BeZnSi2P4 (I-4)

The starting structure is a calculated one from the Open Quantum Materials Database.

The geometry is from r2SCAN (our DFT code, 500 eV cutoff) under symmetry constraints. Values from the hybrid HSE06 (VASP) and PBEsol (our DFT code) follow a separate relaxation.

Computing times, on virtual CPUs of a shared AMD EPYC server
Method | k-points | One run
r2SCAN (our DFT code) | 7×7×7 | 52 s on 1 CPU
r2SCAN (VASP) | 7×7×7 | not given
PBEsol (our DFT code) | 7×7×7 | 43 s on 1 CPU
mBJ (VASP) | 7×7×7 | not given
TASK (VASP) | 7×7×7 | not given
DD-PBE0+SOC (our DFT code) | 4×4×4 | 3.5 min on 2 CPUs
HSE06 (VASP) | 3×3×3 | not given
One run is the wall time to compute the 8-atom cell from scratch, at fixed geometry with those k-points, plus any analysis of its bands, orbitals and charges, which differs between methods. One run of DD-PBE0+SOC (our DFT code) leaves out the run for its permittivity. Semilocal runs correct the energies, forces and stresses of HSE06 (VASP) for a coarse k-mesh, and a single run's time leaves them out.

The formation energy's elemental references include orthorhombic P. For the thermal conductivity, force constants were fitted to randomly displaced supercells, with k-meshes of their own, for the phonons' Boltzmann equation with three-phonon, four-phonon and isotope scattering. The crystal is perfect, ordered and at its 0 K volume, and conduction and scattering by electrons are left out. With r2SCAN or PBEsol, half of about 90 measured crystals came within a fifth and nine in ten within a factor of 2, not counting the softest and most anharmonic, for which no value is given. A random alloy can conduct several times less than an ordered one, and tens of times less if its masses differ widely. A learned potential lacks long-range dipole forces, and is typically 10 to 25% from DFT. The HSE06 k-mesh is coarse, which can put its gap about 0.05 eV off.

Property | Method and value
Band gap (eV) | r2SCAN gives 1.56, HSE06 gives 1.99, PBEsol gives 1.15
Formation energy (eV/atom) | r2SCAN gives −0.418, HSE06 gives −0.401, PBEsol gives −0.345
Volume per atom (Å³) | r2SCAN gives 17.79, HSE06 gives 17.74, PBEsol gives 17.57
Mean lattice thermal conductivity at 300 K (W/(m K)) | r2SCAN gives 39.7

In r2SCAN the valence edge is mainly P p.

At 0 K, r2SCAN finds no imaginary vibration at the zone centre.

The crystal is tetragonal (I-4). Its primitive cell in fractional coordinates:
a, b, c = 6.368, 6.368, 6.368 Å; α, β, γ = 131.39°, 131.39°, 71.19°
Be 0 0 0
Si 0.5 0.5 0
Si 0.75 0.25 0.5
P 0.643 0.1322 0.0146
P 0.8678 0.8825 0.5109
P 0.1175 0.6284 0.9854
P 0.3716 0.357 0.4891
Zn 0.25 0.75 0.5